Relaxed structures: Cd4HgTe5

Films of Cd4HgTe5 with (11-20) faces were cut to different thicknesses. Each has the bulk's composition, and bare surfaces. Indices refer to the conventional cell of the ordered crystal (R3m). On the cubic axes of the simpler crystal in which Cd and Hg aren't told apart, (11-20) is of the type {110}. The in-plane lattice was held at the bulk's, and all atoms relaxed.

The (11-20) surface of Cd4HgTe5 (R3m), 4.6 Å film, relaxed in PBEsol (VASP):
20
Lattice="18.922 0 0 -1.1173 7.8852 0 0 0 15.299" pbc="T T F"
Te 12.41 0.201 6.224
Te 4.612 1.809 6.242
Te 15.739 3.367 6.238
Te 7.951 4.966 6.239
Te 0.154 6.536 6.241
Cd 14.862 0.95 7.291
Cd 7.071 2.557 7.298
Cd 18.193 4.124 7.296
Hg 10.428 5.663 7.292
Cd 2.612 7.283 7.298
Cd 18.752 0.181 8.003
Hg 10.987 1.721 8.007
Cd 3.17 3.341 8.001
Cd 14.303 4.893 8.008
Cd 6.513 6.5 8.001
Te 8.51 1.023 9.06
Te 0.713 2.593 9.058
Te 11.851 4.143 9.075
Te 4.054 5.751 9.057
Te 15.18 7.309 9.061

The (11-20) surface of Cd4HgTe5 (R3m), 6.9 Å film, relaxed in PBEsol (VASP):
30
Lattice="18.922 0 0 -1.1173 7.8852 0 0 0 17.5981" pbc="T T F"
Te 12.253 0.389 6.287
Te 4.454 1.973 6.313
Te 15.574 3.558 6.309
Te 7.767 5.113 6.316
Te -0.015 6.711 6.311
Cd 14.854 0.989 7.005
Cd 7.06 2.54 7.03
Cd 18.176 4.144 7.013
Hg 10.366 5.715 7.012
Cd 2.587 7.298 7.012
Te 8.546 1.008 8.799
Hg 11.431 1.325 8.799
Te 0.712 2.597 8.799
Cd 3.545 2.933 8.799
Te 11.841 4.169 8.799
Cd 14.664 4.514 8.799
Te 4.041 5.745 8.799
Cd 6.869 6.1 8.799
Te 15.177 7.323 8.799
Cd -0.914 7.675 8.799
Cd 14.854 0.989 10.594
Cd 7.06 2.54 10.568
Cd 18.176 4.144 10.585
Hg 10.366 5.715 10.586
Cd 2.587 7.298 10.586
Te 12.253 0.389 11.311
Te 4.454 1.973 11.285
Te 15.574 3.558 11.289
Te 7.767 5.113 11.282
Te -0.015 6.711 11.287

The (11-20) surface of Cd4HgTe5 (R3m), 9.2 Å film, relaxed in PBEsol (VASP):
40
Lattice="18.922 0 0 -1.1173 7.8852 0 0 0 19.8971" pbc="T T F"
Te 12.285 0.338 6.217
Te 15.595 3.524 6.246
Te 4.453 1.955 6.255
Te 7.805 5.105 6.261
Te 0.008 6.683 6.257
Cd 14.809 1.026 7.136
Cd 6.99 2.61 7.143
Cd 18.13 4.186 7.137
Hg 10.351 5.735 7.145
Cd 2.544 7.342 7.142
Hg 11.238 1.521 8.495
Cd 3.444 3.042 8.612
Cd 14.567 4.61 8.593
Cd 6.797 6.2 8.614
Cd -1.012 7.768 8.609
Te 8.457 1.079 8.912
Te 0.655 2.647 8.918
Te 4.002 5.806 8.919
Te 15.122 7.373 8.928
Te 11.788 4.246 8.97
Te 12.347 0.303 10.928
Te 4.56 1.863 10.979
Te 15.681 3.43 10.97
Te 7.899 5.021 10.985
Te 0.097 6.589 10.979
Cd 15.126 0.668 11.305
Cd 7.356 2.258 11.283
Cd -0.454 3.825 11.288
Cd 2.885 6.985 11.285
Hg 10.679 5.464 11.403
Cd 18.688 0.243 12.76
Hg 10.91 1.793 12.752
Cd 3.103 3.399 12.755
Cd 14.25 4.969 12.761
Cd 6.431 6.553 12.754
Te 8.363 1.162 13.636
Te 0.566 2.74 13.641
Te 3.895 5.898 13.642
Te 11.726 4.281 13.68
Te 15.037 7.466 13.651
